Relaxed structures: Cd2STe

The S and Te atoms of Cd2STe were arranged in different patterns on the sites that they share. All patterns used one cell of 16 atoms with 8 of these sites, and the atoms and the lattice relaxed.

Cd2STe (R3m), R3m order with 25% unlike pairs, relaxed in HSE06 (VASP):
{"group": "R3m", "cell": {"a": 4.398, "c": 43.255}, "sites": [["Cd", "3a", 0, 0, 0.4087], ["Cd", "3a", 0, 0, 0.5917], ["Cd", "3a", 0, 0, 0.8337], ["Cd", "3a", 0, 0, 0.9999], ["S", "3a", 0, 0, 0.059], ["S", "3a", 0, 0, 0.6505], ["Te", "3a", 0, 0, 0.4743], ["Te", "3a", 0, 0, 0.8989]]}

Cd2STe (R3m), R3m order with 25% unlike pairs, relaxed in PBEsol (VASP):
{"group": "R3m", "cell": {"a": 4.352, "c": 42.815}, "sites": [["Cd", "3a", 0, 0, 0.4084], ["Cd", "3a", 0, 0, 0.592], ["Cd", "3a", 0, 0, 0.8337], ["Cd", "3a", 0, 0, 0.9999], ["S", "3a", 0, 0, 0.0591], ["S", "3a", 0, 0, 0.6508], ["Te", "3a", 0, 0, 0.4741], ["Te", "3a", 0, 0, 0.8988]]}

Cd2STe (R3m), R3m order with 25% unlike pairs, relaxed in r2SCAN (VASP):
{"group": "R3m", "cell": {"a": 4.396, "c": 43.17}, "sites": [["Cd", "3a", 0, 0, 0.4085], ["Cd", "3a", 0, 0, 0.5919], ["Cd", "3a", 0, 0, 0.8337], ["Cd", "3a", 0, 0, 0.9998], ["S", "3a", 0, 0, 0.059], ["S", "3a", 0, 0, 0.6508], ["Te", "3a", 0, 0, 0.4741], ["Te", "3a", 0, 0, 0.8989]]}

Cd2STe (R3m), R3m order with 25% unlike pairs, relaxed in BEEF-vdW (VASP):
{"group": "R3m", "cell": {"a": 4.471, "c": 43.957}, "sites": [["Cd", "3a", 0, 0, 0.4086], ["Cd", "3a", 0, 0, 0.5919], ["Cd", "3a", 0, 0, 0.8337], ["Cd", "3a", 0, 0, 0], ["S", "3a", 0, 0, 0.059], ["S", "3a", 0, 0, 0.6506], ["Te", "3a", 0, 0, 0.4742], ["Te", "3a", 0, 0, 0.8989]]}

Cd2STe (R3m), R3m order with 50% unlike pairs, relaxed in HSE06 (VASP):
{"group": "R3m", "cell": {"a": 4.396, "c": 43.308}, "sites": [["Cd", "3a", 0, 0, 0.0043], ["Cd", "3a", 0, 0, 0.4127], ["Cd", "3a", 0, 0, 0.5794], ["Cd", "3a", 0, 0, 0.8377], ["S", "3a", 0, 0, 0.0631], ["S", "3a", 0, 0, 0.8965], ["Te", "3a", 0, 0, 0.4782], ["Te", "3a", 0, 0, 0.6449]]}

Cd2STe (R3m), R3m order with 50% unlike pairs, relaxed in PBEsol (VASP):
{"group": "R3m", "cell": {"a": 4.352, "c": 42.869}, "sites": [["Cd", "3a", 0, 0, 0.0045], ["Cd", "3a", 0, 0, 0.4126], ["Cd", "3a", 0, 0, 0.5792], ["Cd", "3a", 0, 0, 0.8378], ["S", "3a", 0, 0, 0.0632], ["S", "3a", 0, 0, 0.8966], ["Te", "3a", 0, 0, 0.4781], ["Te", "3a", 0, 0, 0.6448]]}

Cd2STe (R3m), R3m order with 50% unlike pairs, relaxed in r2SCAN (VASP):
{"group": "R3m", "cell": {"a": 4.395, "c": 43.241}, "sites": [["Cd", "3a", 0, 0, 0.0044], ["Cd", "3a", 0, 0, 0.4126], ["Cd", "3a", 0, 0, 0.5792], ["Cd", "3a", 0, 0, 0.8378], ["S", "3a", 0, 0, 0.0632], ["S", "3a", 0, 0, 0.8966], ["Te", "3a", 0, 0, 0.4782], ["Te", "3a", 0, 0, 0.6449]]}

Cd2STe (R3m), R3m order with 50% unlike pairs, relaxed in BEEF-vdW (VASP):
{"group": "R3m", "cell": {"a": 4.471, "c": 44.002}, "sites": [["Cd", "3a", 0, 0, 0.0044], ["Cd", "3a", 0, 0, 0.4127], ["Cd", "3a", 0, 0, 0.5794], ["Cd", "3a", 0, 0, 0.8377], ["S", "3a", 0, 0, 0.063], ["S", "3a", 0, 0, 0.8964], ["Te", "3a", 0, 0, 0.4782], ["Te", "3a", 0, 0, 0.645]]}

Cd2STe (R3m), R3m order with 38% unlike pairs, relaxed in HSE06 (VASP):
{"group": "R3m", "cell": {"a": 4.399, "c": 86.485}, "sites": [["Cd", "3a", 0, 0, 0.0822], ["Cd", "3a", 0, 0, 0.2114], ["Cd", "3a", 0, 0, 0.2865], ["Cd", "3a", 0, 0, 0.4989], ["Cd", "3a", 0, 0, 0.5823], ["Cd", "3a", 0, 0, 0.7113], ["Cd", "3a", 0, 0, 0.7947], ["Cd", "3a", 0, 0, 0.9988], ["S", "3a", 0, 0, 0.0527], ["S", "3a", 0, 0, 0.257], ["S", "3a", 0, 0, 0.4695], ["S", "3a", 0, 0, 0.5528], ["Te", "3a", 0, 0, 0.1786], ["Te", "3a", 0, 0, 0.6784], ["Te", "3a", 0, 0, 0.7619], ["Te", "3a", 0, 0, 0.9662]]}

Cd2STe (R3m), R3m order with 38% unlike pairs, relaxed in PBEsol (VASP):
{"group": "R3m", "cell": {"a": 4.355, "c": 85.606}, "sites": [["Cd", "3a", 0, 0, 0.0821], ["Cd", "3a", 0, 0, 0.2115], ["Cd", "3a", 0, 0, 0.2864], ["Cd", "3a", 0, 0, 0.4989], ["Cd", "3a", 0, 0, 0.5823], ["Cd", "3a", 0, 0, 0.7114], ["Cd", "3a", 0, 0, 0.7948], ["Cd", "3a", 0, 0, 0.9987], ["S", "3a", 0, 0, 0.0527], ["S", "3a", 0, 0, 0.2569], ["S", "3a", 0, 0, 0.4694], ["S", "3a", 0, 0, 0.5528], ["Te", "3a", 0, 0, 0.1787], ["Te", "3a", 0, 0, 0.6785], ["Te", "3a", 0, 0, 0.762], ["Te", "3a", 0, 0, 0.9662]]}

Cd2STe (R3m), R3m order with 38% unlike pairs, relaxed in r2SCAN (VASP):
{"group": "R3m", "cell": {"a": 4.398, "c": 86.323}, "sites": [["Cd", "3a", 0, 0, 0.0013], ["Cd", "3a", 0, 0, 0.2052], ["Cd", "3a", 0, 0, 0.2886], ["Cd", "3a", 0, 0, 0.4177], ["Cd", "3a", 0, 0, 0.5011], ["Cd", "3a", 0, 0, 0.7136], ["Cd", "3a", 0, 0, 0.7884], ["Cd", "3a", 0, 0, 0.9178], ["S", "3a", 0, 0, 0.4472], ["S", "3a", 0, 0, 0.5305], ["S", "3a", 0, 0, 0.7431], ["S", "3a", 0, 0, 0.9473], ["Te", "3a", 0, 0, 0.0339], ["Te", "3a", 0, 0, 0.2381], ["Te", "3a", 0, 0, 0.3215], ["Te", "3a", 0, 0, 0.8213]]}

Cd2STe (R3m), R3m order with 38% unlike pairs, relaxed in BEEF-vdW (VASP):
{"group": "R3m", "cell": {"a": 4.473, "c": 87.88}, "sites": [["Cd", "3a", 0, 0, 0.0013], ["Cd", "3a", 0, 0, 0.2053], ["Cd", "3a", 0, 0, 0.2887], ["Cd", "3a", 0, 0, 0.4177], ["Cd", "3a", 0, 0, 0.5011], ["Cd", "3a", 0, 0, 0.7136], ["Cd", "3a", 0, 0, 0.7885], ["Cd", "3a", 0, 0, 0.9178], ["S", "3a", 0, 0, 0.4472], ["S", "3a", 0, 0, 0.5305], ["S", "3a", 0, 0, 0.743], ["S", "3a", 0, 0, 0.9472], ["Te", "3a", 0, 0, 0.0339], ["Te", "3a", 0, 0, 0.2381], ["Te", "3a", 0, 0, 0.3216], ["Te", "3a", 0, 0, 0.8214]]}

Cd2STe (R3m), R3m order with 12% unlike pairs, relaxed in HSE06 (VASP):
{"group": "R3m", "cell": {"a": 4.399, "c": 86.418}, "sites": [["Cd", "3a", 0, 0, 0.0792], ["Cd", "3a", 0, 0, 0.2165], ["Cd", "3a", 0, 0, 0.2917], ["Cd", "3a", 0, 0, 0.5039], ["Cd", "3a", 0, 0, 0.5873], ["Cd", "3a", 0, 0, 0.7001], ["Cd", "3a", 0, 0, 0.7915], ["Cd", "3a", 0, 0, 0.996], ["S", "3a", 0, 0, 0.2621], ["S", "3a", 0, 0, 0.5578], ["S", "3a", 0, 0, 0.6706], ["S", "3a", 0, 0, 0.9664], ["Te", "3a", 0, 0, 0.0465], ["Te", "3a", 0, 0, 0.1836], ["Te", "3a", 0, 0, 0.4712], ["Te", "3a", 0, 0, 0.7589]]}

Cd2STe (R3m), R3m order with 12% unlike pairs, relaxed in PBEsol (VASP):
{"group": "R3m", "cell": {"a": 4.354, "c": 85.549}, "sites": [["Cd", "3a", 0, 0, 0.079], ["Cd", "3a", 0, 0, 0.2168], ["Cd", "3a", 0, 0, 0.2917], ["Cd", "3a", 0, 0, 0.5039], ["Cd", "3a", 0, 0, 0.5875], ["Cd", "3a", 0, 0, 0.6999], ["Cd", "3a", 0, 0, 0.7915], ["Cd", "3a", 0, 0, 0.9959], ["S", "3a", 0, 0, 0.2621], ["S", "3a", 0, 0, 0.5579], ["S", "3a", 0, 0, 0.6704], ["S", "3a", 0, 0, 0.9663], ["Te", "3a", 0, 0, 0.0464], ["Te", "3a", 0, 0, 0.1838], ["Te", "3a", 0, 0, 0.4713], ["Te", "3a", 0, 0, 0.7589]]}

Cd2STe (R3m), R3m order with 12% unlike pairs, relaxed in r2SCAN (VASP):
{"group": "R3m", "cell": {"a": 4.399, "c": 86.222}, "sites": [["Cd", "3a", 0, 0, 0.0041], ["Cd", "3a", 0, 0, 0.2085], ["Cd", "3a", 0, 0, 0.3001], ["Cd", "3a", 0, 0, 0.4125], ["Cd", "3a", 0, 0, 0.496], ["Cd", "3a", 0, 0, 0.7083], ["Cd", "3a", 0, 0, 0.7833], ["Cd", "3a", 0, 0, 0.9209], ["S", "3a", 0, 0, 0.0338], ["S", "3a", 0, 0, 0.3296], ["S", "3a", 0, 0, 0.4421], ["S", "3a", 0, 0, 0.7379], ["Te", "3a", 0, 0, 0.2411], ["Te", "3a", 0, 0, 0.5287], ["Te", "3a", 0, 0, 0.8162], ["Te", "3a", 0, 0, 0.9536]]}

Cd2STe (R3m), R3m order with 12% unlike pairs, relaxed in BEEF-vdW (VASP):
{"group": "R3m", "cell": {"a": 4.472, "c": 87.849}, "sites": [["Cd", "3a", 0, 0, 0.079], ["Cd", "3a", 0, 0, 0.2167], ["Cd", "3a", 0, 0, 0.2917], ["Cd", "3a", 0, 0, 0.5039], ["Cd", "3a", 0, 0, 0.5875], ["Cd", "3a", 0, 0, 0.6999], ["Cd", "3a", 0, 0, 0.7915], ["Cd", "3a", 0, 0, 0.9958], ["S", "3a", 0, 0, 0.2621], ["S", "3a", 0, 0, 0.558], ["S", "3a", 0, 0, 0.6705], ["S", "3a", 0, 0, 0.9663], ["Te", "3a", 0, 0, 0.0464], ["Te", "3a", 0, 0, 0.1837], ["Te", "3a", 0, 0, 0.4713], ["Te", "3a", 0, 0, 0.7589]]}
